Computed properties of Pd2Au4InSn7 (P1)

This crystal was derived from PdAu2Sn4 (C2/m) by replacing 12.5% of the Sn by In in an ordered pattern.

How was it computed?
We optimised the atoms and lattice with plane-wave PBEsol in VASP. For comparison we relaxed it with the machine-learned potential PET-OMAD-S.

Computing times, on virtual CPUs of a shared Intel Xeon server
Method | k-points | One run
PBEsol (VASP) | 6×6×5 | 4.4 min on 16 CPUs
r2SCAN (VASP) | 6×6×5 | 7.6 min on 16 CPUs
PET-OMAD-S | n/a | under 1 s on 1 CPU
One run is the wall time to compute the 14-atom cell from scratch, at fixed geometry with those k-points, plus any analysis of its bands, orbitals and charges, which differs between methods.

The density of states is a broadened average over interpolated bands, and can be 20% or more from the value at the Fermi level itself. The k-mesh alone changes the proportions of a cell here by 1.3%, so axial ratios and single lattice constants are uncertain by about that much.

Where are the atoms?
The crystal is triclinic (P1). Its primitive cell in fractional coordinates:
a, b, c = 6.793, 6.911, 7.998 Å; α, β, γ = 73.62°, 104.82°, 71.13°
Pd 0.0031 0.9969 0.9984
Pd 0.4986 0.5025 0.5
In 0.9258 0.2792 0.1791
Sn 0.4249 0.7828 0.6779
Sn 0.0729 0.7145 0.8232
Sn 0.5713 0.2201 0.3216
Sn 0.5495 0.2172 0.8361
Sn 0.0432 0.7101 0.3293
Sn 0.4563 0.787 0.1677
Sn 0.9547 0.288 0.666
Au 0.2465 0.2614 0.0086
Au 0.747 0.764 0.5086
Au 0.7499 0.7399 0.9891
Au 0.2564 0.2362 0.4944

What does the calculation predict?
Method | Formation energy (eV/atom) | Volume per atom (Å³) | Bulk modulus (GPa) | Density of states within 0.4 eV of E_F (states/eV per atom)
PBEsol | −0.294 | 22.50 | n/a | 0.37
PET-OMAD-S | −0.281 | 22.45 | 75 | n/a

It has no band gap in PBEsol.

What is known of its stability?
At 0 K, PET-OMAD-S finds no imaginary vibration in a supercell of 56 atoms.